Relaxed structures: Cd7Se5Te2

One point defect at a time was put into Cd7Se5Te2: Se vacancy (site 2 of 3); Se vacancy (site 3 of 3); Te vacancy. The perfect cell has 28 atoms. Its lattice was held, and the atoms relaxed.

Cd7Se5Te2 (I-4m2), relaxed in r2SCAN:
{"group": "I-4m2", "cell": {"a": 4.435, "c": 43.551}, "sites": [["Cd", "2b", 0, 0, 0.5], ["Cd", "4e", 0, 0, 0.068], ["Cd", "4e", 0, 0, 0.2156], ["Cd", "4e", 0, 0, 0.3635], ["Se", "2d", 0, 0.5, 0.75], ["Se", "4f", 0, 0.5, 0.034], ["Se", "4f", 0, 0.5, 0.6022], ["Te", "4f", 0, 0.5, 0.176]]}

Cd7Se5Te2 (I-4m2), relaxed in PBEsol:
{"group": "I-4m2", "cell": {"a": 4.394, "c": 43.173}, "sites": [["Cd", "2a", 0, 0, 0], ["Cd", "4e", 0, 0, 0.1366], ["Cd", "4e", 0, 0, 0.2844], ["Cd", "4e", 0, 0, 0.4319], ["Se", "2c", 0, 0.5, 0.25], ["Se", "4f", 0, 0.5, 0.1023], ["Se", "4f", 0, 0.5, 0.5341], ["Te", "4f", 0, 0.5, 0.6761]]}

Cd7Se5Te2 (I-4m2), relaxed in HSE06:
{"group": "I-4m2", "cell": {"a": 4.437, "c": 43.691}, "sites": [["Cd", "2a", 0, 0, 0], ["Cd", "4e", 0, 0, 0.1367], ["Cd", "4e", 0, 0, 0.2844], ["Cd", "4e", 0, 0, 0.4318], ["Se", "2c", 0, 0.5, 0.25], ["Se", "4f", 0, 0.5, 0.1023], ["Se", "4f", 0, 0.5, 0.5341], ["Te", "4f", 0, 0.5, 0.6761]]}

A neutral Se vacancy (site 2 of 3) in Cd7Se5Te2 (I-4m2), 28-atom cell, relaxed in r2SCAN (doubtful: the cell's symmetry or starting geometry may have kept it from a lower structure):
27
Lattice="-4.4347 4.4347 0 -4.4347 -4.4347 0 2.2173 2.2173 21.7753" pbc="T T T"
Se -2.218 -0.069 1.327
Se -6.652 -0.106 1.368
Cd -2.224 2.122 2.9
Cd -6.648 2.154 2.859
Se -4.427 -2.235 4.397
Se -4.446 2.203 4.411
Cd -4.44 -0.019 5.946
Cd -4.433 4.434 5.952
Te -6.65 0.093 7.71
Te -2.222 0.097 7.705
Cd -2.177 -2.104 9.477
Cd -2.263 2.327 9.482
Se -4.436 -2.081 10.96
Se -4.438 2.399 11.069
Cd -4.435 0.095 12.511
Cd 0 0.238 12.616
Te -2.269 0.287 14.321
Te -2.167 4.712 14.321
Cd -6.332 2.52 16.093
Cd -2.567 2.52 16.106
Se -0.006 2.107 17.193
Cd -4.438 3.89 18.023
Cd -0.002 3.764 19.166
Se -2.054 -0.145 20.051
Se -2.383 4.291 20.054
Cd -2.247 2.08 21.599
Cd -2.189 6.516 21.6

A neutral Se vacancy (site 2 of 3) in Cd7Se5Te2 (I-4m2), 28-atom cell, relaxed in PBEsol (doubtful: the cell's symmetry or starting geometry may have kept it from a lower structure):
27
Lattice="-4.3937 4.3937 0 -4.3937 -4.3937 0 2.1969 2.1969 21.5863" pbc="T T T"
Se -6.591 -0.109 1.347
Se -2.198 -0.072 1.311
Cd -6.585 2.129 2.834
Cd -2.204 2.101 2.874
Se -4.385 -2.216 4.362
Se -4.404 2.18 4.379
Cd -4.397 -0.023 5.902
Cd -4.391 4.393 5.908
Te -2.201 0.095 7.647
Te -6.587 0.091 7.652
Cd -2.149 -2.086 9.402
Cd -2.248 2.304 9.409
Se -4.394 -2.064 10.868
Se -4.397 2.377 10.993
Cd -4.394 0.084 12.415
Cd 0.001 0.245 12.523
Te -2.251 0.292 14.211
Te -2.144 4.674 14.211
Cd -6.227 2.503 15.956
Cd -2.594 2.503 15.973
Se -0.008 2.085 16.996
Cd -4.4 3.886 17.873
Cd -0.003 3.712 18.972
Se -2.03 -0.146 19.858
Se -2.369 4.249 19.861
Cd -2.223 2.06 21.399
Cd -2.172 6.455 21.4

A neutral Se vacancy (site 3 of 3) in Cd7Se5Te2 (I-4m2), 28-atom cell, relaxed in r2SCAN:
{"group": "C2", "cell": {"a": 43.551, "b": 6.272, "c": 6.272, "beta": 90.0}, "sites": [["Cd", "4c", 0.0212, 0.7888, 0.3385], ["Cd", "4c", 0.044, 0.3056, 0.8391], ["Cd", "4c", 0.1104, 0.7424, 0.7672], ["Cd", "4c", 0.1121, 0.2326, 0.27], ["Cd", "4c", 0.1804, 0.7405, 0.2606], ["Cd", "4c", 0.1812, 0.2454, 0.763], ["Cd", "4c", 0.2498, 0.7423, 0.7502], ["Se", "2a", 0, 0.5339, 0], ["Se", "4c", 0.1457, 0.4882, 0.0139], ["Se", "4c", 0.1467, 0.9878, 0.5214], ["Se", "4c", 0.2153, 0.9874, 0.0071], ["Se", "4c", 0.2155, 0.4883, 0.5041], ["Te", "4c", 0.0697, 0.9681, 0.0507], ["Te", "4c", 0.0717, 0.5038, 0.4986]]}

A neutral Se vacancy (site 3 of 3) in Cd7Se5Te2 (I-4m2), 28-atom cell, relaxed in PBEsol:
{"group": "C2", "cell": {"a": 43.173, "b": 6.214, "c": 6.214, "beta": 90.0}, "sites": [["Cd", "4c", 0.0211, 0.7886, 0.3375], ["Cd", "4c", 0.0439, 0.3045, 0.8372], ["Cd", "4c", 0.11, 0.7417, 0.767], ["Cd", "4c", 0.1118, 0.2326, 0.2689], ["Cd", "4c", 0.1801, 0.7408, 0.2608], ["Cd", "4c", 0.1811, 0.2455, 0.7626], ["Cd", "4c", 0.2498, 0.7425, 0.7504], ["Se", "2a", 0, 0.5357, 0], ["Se", "4c", 0.1454, 0.4883, 0.0136], ["Se", "4c", 0.1463, 0.988, 0.5215], ["Se", "4c", 0.2152, 0.9875, 0.0072], ["Se", "4c", 0.2154, 0.4887, 0.5039], ["Te", "4c", 0.0693, 0.9662, 0.0518], ["Te", "4c", 0.0714, 0.5056, 0.4957]]}

A neutral Se vacancy (site 3 of 3) in Cd7Se5Te2 (I-4m2), 28-atom cell, relaxed in HSE06:
{"group": "C2", "cell": {"a": 43.691, "b": 6.275, "c": 6.275, "beta": 90.0}, "sites": [["Cd", "4c", 0.0216, 0.7829, 0.3389], ["Cd", "4c", 0.0442, 0.3047, 0.8409], ["Cd", "4c", 0.1107, 0.7445, 0.7708], ["Cd", "4c", 0.1122, 0.2338, 0.2732], ["Cd", "4c", 0.1806, 0.741, 0.2618], ["Cd", "4c", 0.1812, 0.246, 0.7641], ["Cd", "4c", 0.2499, 0.743, 0.7502], ["Se", "2a", 0, 0.5306, 0], ["Se", "4c", 0.1458, 0.4885, 0.016], ["Se", "4c", 0.1468, 0.9882, 0.5227], ["Se", "4c", 0.2154, 0.9879, 0.0075], ["Se", "4c", 0.2155, 0.4887, 0.505], ["Te", "4c", 0.07, 0.9693, 0.0541], ["Te", "4c", 0.0722, 0.5045, 0.5034]]}

A neutral Te vacancy in Cd7Se5Te2 (I-4m2), 28-atom cell, relaxed in r2SCAN:
27
Lattice="-4.4347 4.4347 0 -4.4347 -4.4347 0 2.2173 2.2173 21.7753" pbc="T T T"
Se -6.569 0 1.424
Se -2.131 -0.004 1.426
Cd -2.221 -2.22 2.957
Cd -2.201 2.216 2.955
Se -4.442 -2.209 4.516
Se -4.441 2.204 4.5
Cd -0.084 -0.008 6.026
Cd -4.509 0.004 6.076
Te -6.773 -0.002 7.831
Te -2.291 -0.002 7.843
Cd -2.41 -2.23 9.61
Cd -2.407 2.226 9.61
Se -4.637 2.02 11.183
Se -0.202 2.41 11.185
Cd -0.624 -0.003 12.048
Cd -5.031 -0.002 13.334
Te -2.267 -0.002 14.254
Cd -6.357 1.758 15.493
Cd -1.922 2.671 15.494
Se 0.274 2.18 17.043
Se -4.161 2.251 17.043
Cd -4.168 -0.002 18.544
Cd -4.335 4.432 18.605
Se -2.034 4.432 20.061
Se -2.06 -0.001 20.185
Cd -6.555 2.17 21.651
Cd -2.12 2.261 21.654

A neutral Te vacancy in Cd7Se5Te2 (I-4m2), 28-atom cell, relaxed in PBEsol:
27
Lattice="-4.3937 4.3937 0 -4.3937 -4.3937 0 2.1969 2.1969 21.5863" pbc="T T T"
Se -6.51 0 1.409
Se -2.113 -0.004 1.411
Cd -2.204 -2.2 2.935
Cd -2.182 2.195 2.932
Se -4.403 -2.187 4.487
Se -4.402 2.182 4.47
Cd -4.472 0.004 6.039
Cd -0.084 -0.009 5.983
Te -6.716 -0.002 7.778
Te -2.27 -0.002 7.786
Cd -2.387 -2.206 9.539
Cd -2.384 2.202 9.539
Se -4.596 1.993 11.1
Se -0.202 2.396 11.103
Cd -0.638 -0.003 11.964
Cd -4.958 -0.002 13.201
Te -2.252 -0.002 14.167
Cd -6.292 1.701 15.341
Cd -1.898 2.687 15.342
Se -4.116 2.232 16.871
Se 0.279 2.158 16.871
Cd -4.126 -0.002 18.363
Cd -4.302 4.392 18.426
Se -2.016 4.391 19.868
Se -2.043 -0.001 20.002
Cd -6.496 2.146 21.454
Cd -2.101 2.243 21.458

A neutral Te vacancy in Cd7Se5Te2 (I-4m2), 28-atom cell, relaxed in HSE06:
27
Lattice="-4.437 4.437 0 -4.437 -4.437 0 2.2185 2.2185 21.8457" pbc="T T T"
Se -6.571 0 1.437
Se -2.132 -0.004 1.439
Cd -6.656 2.215 2.973
Cd -2.203 2.218 2.971
Se -4.445 -2.211 4.528
Se -4.444 2.207 4.516
Cd -0.089 -0.007 6.045
Cd -4.515 0.003 6.088
Te -6.779 -0.002 7.837
Te -2.301 -0.002 7.852
Cd -2.418 -2.233 9.613
Cd -2.416 2.23 9.613
Se -4.648 2.032 11.185
Se -0.211 2.401 11.187
Cd -0.614 -0.003 12.066
Cd -5.048 -0.001 13.367
Te -2.271 -0.003 14.264
Cd -6.354 1.823 15.571
Cd -1.917 2.605 15.573
Se -4.159 2.248 17.12
Se 0.279 2.184 17.12
Cd -4.175 -0.002 18.63
Cd -4.318 4.435 18.684
Se -2.032 4.434 20.153
Se -2.054 -0.002 20.254
Cd -6.556 2.179 21.736
Cd -2.118 2.253 21.738
